Relaxed structures: Nb3MoC2N2

In Nb3MoC2N2, every Mo atom was replaced by Ti, Cr or W. Each began in the structure of Nb3MoC2N2, and the atoms and the lattice relaxed within its symmetry.

Nb3MoC2N2 (P3m1), relaxed in r2SCAN (VASP):
{"group": "P3m1", "cell": {"a": 2.994, "c": 11.02}, "sites": [["C", "1b", "1/3", "2/3", 0.2566], ["C", "1b", "1/3", "2/3", 0.9991], ["Mo", "1a", 0, 0, 0.3722], ["N", "1b", "1/3", "2/3", 0.4976], ["N", "1b", "1/3", "2/3", 0.7472], ["Nb", "1a", 0, 0, 0.8797], ["Nb", "1c", "2/3", "1/3", 0.1226], ["Nb", "1c", "2/3", "1/3", 0.6251]]}

Nb3MoC2N2 (P3m1), relaxed in PBEsol (VASP):
{"group": "P3m1", "cell": {"a": 2.98, "c": 10.891}, "sites": [["C", "1b", "1/3", "2/3", 0.2566], ["C", "1b", "1/3", "2/3", 0.999], ["Mo", "1a", 0, 0, 0.3726], ["N", "1b", "1/3", "2/3", 0.4981], ["N", "1b", "1/3", "2/3", 0.7469], ["Nb", "1a", 0, 0, 0.879], ["Nb", "1c", "2/3", "1/3", 0.123], ["Nb", "1c", "2/3", "1/3", 0.6249]]}

Nb3MoC2N2 (P3m1), relaxed in WC (GPAW):
{"group": "P3m1", "cell": {"a": 2.981, "c": 10.894}, "sites": [["C", "1b", "1/3", "2/3", 0.2565], ["C", "1b", "1/3", "2/3", 0.9989], ["Mo", "1a", 0, 0, 0.3727], ["N", "1b", "1/3", "2/3", 0.4985], ["N", "1b", "1/3", "2/3", 0.7468], ["Nb", "1a", 0, 0, 0.8788], ["Nb", "1c", "2/3", "1/3", 0.1231], ["Nb", "1c", "2/3", "1/3", 0.6249]]}

Nb3MoC2N2 (P3m1), relaxed in SCAN (VASP):
{"group": "P3m1", "cell": {"a": 2.988, "c": 11.006}, "sites": [["C", "1b", "1/3", "2/3", 0.2567], ["C", "1b", "1/3", "2/3", 0.9991], ["Mo", "1a", 0, 0, 0.3722], ["N", "1b", "1/3", "2/3", 0.4975], ["N", "1b", "1/3", "2/3", 0.7471], ["Nb", "1a", 0, 0, 0.8798], ["Nb", "1c", "2/3", "1/3", 0.1227], ["Nb", "1c", "2/3", "1/3", 0.625]]}

Nb3TiC2N2 (P3m1), relaxed in r2SCAN (VASP):
{"group": "P3m1", "cell": {"a": 3.029, "c": 10.766}, "sites": [["C", "1b", "1/3", "2/3", 0], ["C", "1b", "1/3", "2/3", 0.2573], ["N", "1b", "1/3", "2/3", 0.4989], ["N", "1b", "1/3", "2/3", 0.7454], ["Nb", "1a", 0, 0, 0.8798], ["Nb", "1c", "2/3", "1/3", 0.13], ["Nb", "1c", "2/3", "1/3", 0.6197], ["Ti", "1a", 0, 0, 0.369]]}

Nb3TiC2N2 (P3m1), relaxed in PBEsol (VASP):
{"group": "P3m1", "cell": {"a": 3.012, "c": 10.652}, "sites": [["C", "1b", "1/3", "2/3", 0.257], ["C", "1b", "1/3", "2/3", 0], ["N", "1b", "1/3", "2/3", 0.4991], ["N", "1b", "1/3", "2/3", 0.7453], ["Nb", "1a", 0, 0, 0.8791], ["Nb", "1c", "2/3", "1/3", 0.1302], ["Nb", "1c", "2/3", "1/3", 0.6196], ["Ti", "1a", 0, 0, 0.3697]]}

Nb3CrC2N2 (P3m1), spin-polarized, relaxed in r2SCAN (VASP):
{"group": "P3m1", "cell": {"a": 3.02, "c": 10.672}, "sites": [["C", "1b", "1/3", "2/3", 0.001], ["C", "1b", "1/3", "2/3", 0.262], ["Cr", "1a", 0, 0, 0.3664], ["N", "1b", "1/3", "2/3", 0.4986], ["N", "1b", "1/3", "2/3", 0.7448], ["Nb", "1a", 0, 0, 0.8792], ["Nb", "1c", "2/3", "1/3", 0.1313], ["Nb", "1c", "2/3", "1/3", 0.6167]]}

Nb3CrC2N2 (P3m1), spin-polarized, relaxed in PBEsol (VASP):
{"group": "P3m1", "cell": {"a": 2.984, "c": 10.529}, "sites": [["C", "1b", "1/3", "2/3", 0.0021], ["C", "1b", "1/3", "2/3", 0.2666], ["Cr", "1a", 0, 0, 0.3681], ["N", "1b", "1/3", "2/3", 0.4933], ["N", "1b", "1/3", "2/3", 0.7431], ["Nb", "1a", 0, 0, 0.8785], ["Nb", "1c", "2/3", "1/3", 0.1329], ["Nb", "1c", "2/3", "1/3", 0.6154]]}

Nb3WC2N2 (P3m1), relaxed in r2SCAN (VASP):
{"group": "P3m1", "cell": {"a": 2.989, "c": 11.083}, "sites": [["C", "1b", "1/3", "2/3", 0.2569], ["C", "1b", "1/3", "2/3", 0.9992], ["N", "1b", "1/3", "2/3", 0.4964], ["N", "1b", "1/3", "2/3", 0.7474], ["Nb", "1a", 0, 0, 0.88], ["Nb", "1c", "2/3", "1/3", 0.1219], ["Nb", "1c", "2/3", "1/3", 0.6264], ["W", "1a", 0, 0, 0.3719]]}

Nb3WC2N2 (P3m1), relaxed in PBEsol (VASP):
{"group": "P3m1", "cell": {"a": 2.975, "c": 10.961}, "sites": [["C", "1b", "1/3", "2/3", 0.2565], ["C", "1b", "1/3", "2/3", 0.999], ["N", "1b", "1/3", "2/3", 0.4972], ["N", "1b", "1/3", "2/3", 0.7473], ["Nb", "1a", 0, 0, 0.8792], ["Nb", "1c", "2/3", "1/3", 0.122], ["Nb", "1c", "2/3", "1/3", 0.6264], ["W", "1a", 0, 0, 0.3724]]}

Nb3WC2N2 (P3m1), relaxed in WC (GPAW):
{"group": "P3m1", "cell": {"a": 2.976, "c": 10.959}, "sites": [["C", "1b", "1/3", "2/3", 0.2565], ["C", "1b", "1/3", "2/3", 0.9989], ["N", "1b", "1/3", "2/3", 0.4973], ["N", "1b", "1/3", "2/3", 0.7473], ["Nb", "1a", 0, 0, 0.8791], ["Nb", "1c", "2/3", "1/3", 0.1221], ["Nb", "1c", "2/3", "1/3", 0.6264], ["W", "1a", 0, 0, 0.3724]]}

Nb3WC2N2 (P3m1), relaxed in SCAN (VASP):
{"group": "P3m1", "cell": {"a": 2.981, "c": 11.061}, "sites": [["C", "1b", "1/3", "2/3", 0.2571], ["C", "1b", "1/3", "2/3", 0.9992], ["N", "1b", "1/3", "2/3", 0.4963], ["N", "1b", "1/3", "2/3", 0.7472], ["Nb", "1a", 0, 0, 0.88], ["Nb", "1c", "2/3", "1/3", 0.122], ["Nb", "1c", "2/3", "1/3", 0.6262], ["W", "1a", 0, 0, 0.372]]}

Nb3CrC2N2 (P3m1), held on the lattice of Nb3MoC2N2, relaxed in r2SCAN (VASP):
{"group": "P3m1", "cell": {"a": 2.994, "c": 11.019}, "sites": [["C", "1b", "1/3", "2/3", 0.0014], ["C", "1b", "1/3", "2/3", 0.2654], ["Cr", "1a", 0, 0, 0.3706], ["N", "1b", "1/3", "2/3", 0.4925], ["N", "1b", "1/3", "2/3", 0.7443], ["Nb", "1a", 0, 0, 0.8794], ["Nb", "1c", "2/3", "1/3", 0.1292], ["Nb", "1c", "2/3", "1/3", 0.6172]]}

Nb3CrC2N2 (P3m1), held on the lattice of Nb3MoC2N2, relaxed in PBEsol (VASP):
{"group": "P3m1", "cell": {"a": 2.98, "c": 10.891}, "sites": [["C", "1b", "1/3", "2/3", 0.0014], ["C", "1b", "1/3", "2/3", 0.2657], ["Cr", "1a", 0, 0, 0.3714], ["N", "1b", "1/3", "2/3", 0.4924], ["N", "1b", "1/3", "2/3", 0.7437], ["Nb", "1a", 0, 0, 0.8787], ["Nb", "1c", "2/3", "1/3", 0.1296], ["Nb", "1c", "2/3", "1/3", 0.617]]}
